Relaxed structures: YRh2B2C

Films of YRh2B2C with (100) faces were cut to different thicknesses. Each has the bulk's composition, and bare surfaces. The in-plane lattice was held at the bulk's, and all atoms relaxed.

YRh2B2C (I4/mmm), relaxed in r2SCAN:
{"group": "I4/mmm", "cell": {"a": 3.767, "c": 10.354}, "sites": [["B", "4e", 0, 0, 0.3557], ["C", "2b", 0, 0, 0.5], ["Rh", "4d", 0, 0.5, 0.25], ["Y", "2a", 0, 0, 0]]}

YRh2B2C (I4/mmm), relaxed in PBEsol:
{"group": "I4/mmm", "cell": {"a": 3.745, "c": 10.304}, "sites": [["B", "4e", 0, 0, 0.3549], ["C", "2b", 0, 0, 0.5], ["Rh", "4d", 0, 0.5, 0.25], ["Y", "2a", 0, 0, 0]]}

YRh2B2C (I4/mmm), relaxed in r2SCAN+SOC:
{"group": "I4/mmm", "cell": {"a": 3.765, "c": 10.364}, "sites": [["B", "4e", 0, 0, 0.3558], ["C", "2b", 0, 0, 0.5], ["Rh", "4d", 0, 0.5, 0.25], ["Y", "2a", 0, 0, 0]]}

The (100) surface of YRh2B2C (I4/mmm), 3.7 Å film, relaxed in r2SCAN:
12
Lattice="10.3539 0 0 0 3.7669 0 0 0 14.8725" pbc="T T F"
Rh 2.47 0 6.475
Rh 7.884 0 6.475
C 0 1.883 6.583
B 1.472 1.883 6.72
B 8.882 1.883 6.72
Y 5.177 1.883 6.816
Y 0 0 8.057
B 3.705 0 8.152
B 6.649 0 8.152
C 5.177 0 8.289
Rh 2.707 1.883 8.398
Rh 7.647 1.883 8.398

The (100) surface of YRh2B2C (I4/mmm), 3.7 Å film, relaxed in PBEsol:
12
Lattice="10.3038 0 0 0 3.7449 0 0 0 14.8725" pbc="T T F"
Rh 2.471 0 6.478
Rh 7.833 0 6.478
C 0 1.872 6.557
B 1.474 1.872 6.705
B 8.83 1.872 6.705
Y 5.152 1.872 6.848
Y 0 0 8.024
B 3.678 0 8.167
B 6.626 0 8.167
C 5.152 0 8.315
Rh 2.681 1.872 8.394
Rh 7.622 1.872 8.394

The (100) surface of YRh2B2C (I4/mmm), 3.7 Å film, relaxed in r2SCAN+SOC:
12
Lattice="10.3641 0 0 0 3.7652 0 0 0 14.8725" pbc="T T F"
Rh 2.472 0 6.475
Rh 7.892 0 6.475
C 0 1.883 6.585
B 1.472 1.883 6.721
B 8.892 1.883 6.721
Y 5.182 1.883 6.814
Y 0 0 8.058
B 3.71 0 8.151
B 6.654 0 8.151
C 5.182 0 8.288
Rh 2.71 1.883 8.397
Rh 7.654 1.883 8.397

The (100) surface of YRh2B2C (I4/mmm), 5.6 Å film, relaxed in r2SCAN:
18
Lattice="10.3539 0 0 0 3.7669 0 0 0 16.7449" pbc="T T F"
Rh 2.523 0 6.485
Rh 7.83 0 6.485
C 0 1.883 6.503
B 1.451 1.883 6.6
B 8.903 1.883 6.6
Y 5.177 1.883 6.72
Y 0 0 8.372
B 3.648 0 8.372
C 5.177 0 8.372
B 6.706 0 8.372
Rh 2.608 1.883 8.372
Rh 7.746 1.883 8.372
Y 5.177 1.883 10.025
B 1.451 1.883 10.145
B 8.903 1.883 10.145
C 0 1.883 10.242
Rh 2.523 0 10.26
Rh 7.83 0 10.26

The (100) surface of YRh2B2C (I4/mmm), 5.6 Å film, relaxed in PBEsol:
18
Lattice="10.3038 0 0 0 3.7449 0 0 0 16.7449" pbc="T T F"
Rh 2.515 0 6.496
Rh 7.789 0 6.496
C 0 1.872 6.506
B 1.456 1.872 6.602
B 8.848 1.872 6.602
Y 5.152 1.872 6.737
Y 0 0 8.372
B 3.625 0 8.372
C 5.152 0 8.372
B 6.679 0 8.372
Rh 2.593 1.872 8.372
Rh 7.711 1.872 8.372
Y 5.152 1.872 10.008
B 1.456 1.872 10.143
B 8.848 1.872 10.143
Rh 2.515 0 10.249
Rh 7.789 0 10.249
C 0 1.872 10.239

The (100) surface of YRh2B2C (I4/mmm), 5.6 Å film, relaxed in r2SCAN+SOC:
18
Lattice="10.3641 0 0 0 3.7652 0 0 0 16.7449" pbc="T T F"
Rh 2.526 0 6.485
Rh 7.838 0 6.485
C 0 1.883 6.503
B 1.451 1.883 6.602
B 8.913 1.883 6.602
Y 5.182 1.883 6.72
Y 0 0 8.372
B 3.653 0 8.372
C 5.182 0 8.372
B 6.711 0 8.372
Rh 2.611 1.883 8.372
Rh 7.753 1.883 8.372
Y 5.182 1.883 10.025
B 1.451 1.883 10.143
B 8.913 1.883 10.143
C 0 1.883 10.242
Rh 2.526 0 10.26
Rh 7.838 0 10.26

The (100) surface of YRh2B2C (I4/mmm), 7.5 Å film, relaxed in r2SCAN:
24
Lattice="10.3539 0 0 0 3.7669 0 0 0 18.6174" pbc="T T F"
Rh 2.513 0 6.461
Rh 7.84 0 6.461
C 0 1.883 6.47
B 1.453 1.883 6.593
B 8.901 1.883 6.593
Y 5.177 1.883 6.866
Y 0 0 8.233
B 3.663 0 8.307
B 6.691 0 8.307
C 5.177 0 8.447
Rh 2.586 1.883 8.367
Rh 7.768 1.883 8.367
C 0 1.883 10.171
Rh 2.591 0 10.25
Rh 7.763 0 10.25
B 1.514 1.883 10.31
B 8.84 1.883 10.31
Y 5.177 1.883 10.385
Y 0 0 11.752
B 3.724 0 12.024
B 6.63 0 12.024
C 5.177 0 12.147
Rh 2.664 1.883 12.157
Rh 7.69 1.883 12.157

The (100) surface of YRh2B2C (I4/mmm), 7.5 Å film, relaxed in PBEsol:
24
Lattice="10.3038 0 0 0 3.7449 0 0 0 18.6174" pbc="T T F"
Rh 2.508 0 6.478
Rh 7.795 0 6.478
C 0 1.872 6.464
B 1.455 1.872 6.599
B 8.848 1.872 6.599
Y 5.152 1.872 6.903
Y 0 0 8.226
B 3.639 0 8.316
B 6.664 0 8.316
Rh 2.568 1.872 8.375
Rh 7.736 1.872 8.375
C 5.152 0 8.471
C 0 1.872 10.146
Rh 2.584 0 10.242
Rh 7.719 0 10.242
B 1.513 1.872 10.302
B 8.791 1.872 10.302
Y 5.152 1.872 10.391
Y 0 0 11.715
B 3.696 0 12.019
B 6.607 0 12.019
Rh 2.643 1.872 12.139
Rh 7.66 1.872 12.139
C 5.152 0 12.154

The (100) surface of YRh2B2C (I4/mmm), 7.5 Å film, relaxed in r2SCAN+SOC:
24
Lattice="10.3641 0 0 0 3.7652 0 0 0 18.6174" pbc="T T F"
Rh 2.516 0 6.461
Rh 7.848 0 6.461
C 0 1.883 6.473
B 1.453 1.883 6.596
B 8.911 1.883 6.596
Y 5.182 1.883 6.865
Y 0 0 8.235
B 3.668 0 8.308
B 6.696 0 8.308
C 5.182 0 8.445
Rh 2.589 1.883 8.367
Rh 7.775 1.883 8.367
C 0 1.883 10.172
Rh 2.593 0 10.251
Rh 7.771 0 10.251
B 1.514 1.883 10.309
B 8.85 1.883 10.309
Y 5.182 1.883 10.382
Y 0 0 11.752
B 3.729 0 12.022
B 6.635 0 12.022
C 5.182 0 12.145
Rh 2.666 1.883 12.156
Rh 7.698 1.883 12.156

The (100) surface of YRh2B2C (I4/mmm), 9.4 Å film, relaxed in r2SCAN:
30
Lattice="10.3539 0 0 0 3.7669 0 0 0 20.4899" pbc="T T F"
Rh 2.508 0 6.439
Rh 7.846 0 6.439
C 0 1.883 6.52
B 1.448 1.883 6.616
B 8.905 1.883 6.616
Y 5.177 1.883 6.792
B 3.662 0 8.287
B 6.692 0 8.287
Rh 2.606 1.883 8.349
Rh 7.748 1.883 8.349
Y 0 0 8.37
C 5.177 0 8.383
Rh 2.606 0 10.245
Rh 7.748 0 10.245
C 0 1.883 10.245
B 1.496 1.883 10.245
Y 5.177 1.883 10.245
B 8.858 1.883 10.245
Y 0 0 12.12
C 5.177 0 12.107
Rh 2.606 1.883 12.141
Rh 7.748 1.883 12.141
B 3.662 0 12.203
B 6.692 0 12.203
Y 5.177 1.883 13.698
B 1.448 1.883 13.874
B 8.905 1.883 13.874
C 0 1.883 13.97
Rh 2.508 0 14.051
Rh 7.846 0 14.051

The (100) surface of YRh2B2C (I4/mmm), 9.4 Å film, relaxed in PBEsol:
30
Lattice="10.3038 0 0 0 3.7449 0 0 0 20.4899" pbc="T T F"
Rh 2.5 0 6.464
Rh 7.804 0 6.464
C 0 1.872 6.528
B 1.453 1.872 6.626
B 8.851 1.872 6.626
Y 5.152 1.872 6.826
B 3.637 0 8.302
B 6.667 0 8.302
Y 0 0 8.376
C 5.152 0 8.404
Rh 2.59 1.872 8.362
Rh 7.713 1.872 8.362
Rh 2.595 0 10.245
Rh 7.709 0 10.245
C 0 1.872 10.245
B 1.497 1.872 10.245
Y 5.152 1.872 10.245
B 8.807 1.872 10.245
Y 0 0 12.114
C 5.152 0 12.086
Rh 2.59 1.872 12.127
Rh 7.713 1.872 12.127
B 3.637 0 12.188
B 6.667 0 12.188
Y 5.152 1.872 13.664
B 1.453 1.872 13.864
B 8.851 1.872 13.864
Rh 2.5 0 14.025
Rh 7.804 0 14.025
C 0 1.872 13.962

The (100) surface of YRh2B2C (I4/mmm), 9.4 Å film, relaxed in r2SCAN+SOC:
30
Lattice="10.3641 0 0 0 3.7652 0 0 0 20.4899" pbc="T T F"
Rh 2.51 0 6.44
Rh 7.854 0 6.44
C 0 1.883 6.521
B 1.448 1.883 6.618
B 8.916 1.883 6.618
Y 5.182 1.883 6.793
B 3.666 0 8.288
B 6.698 0 8.288
Rh 2.609 1.883 8.349
Rh 7.756 1.883 8.349
Y 0 0 8.372
C 5.182 0 8.383
Rh 2.609 0 10.245
Rh 7.755 0 10.245
C 0 1.883 10.245
B 1.497 1.883 10.245
Y 5.182 1.883 10.245
B 8.868 1.883 10.245
Y 0 0 12.118
C 5.182 0 12.107
Rh 2.609 1.883 12.141
Rh 7.756 1.883 12.141
B 3.666 0 12.202
B 6.698 0 12.202
Y 5.182 1.883 13.697
B 1.448 1.883 13.872
B 8.916 1.883 13.872
Rh 2.51 0 14.05
Rh 7.854 0 14.05
C 0 1.883 13.968
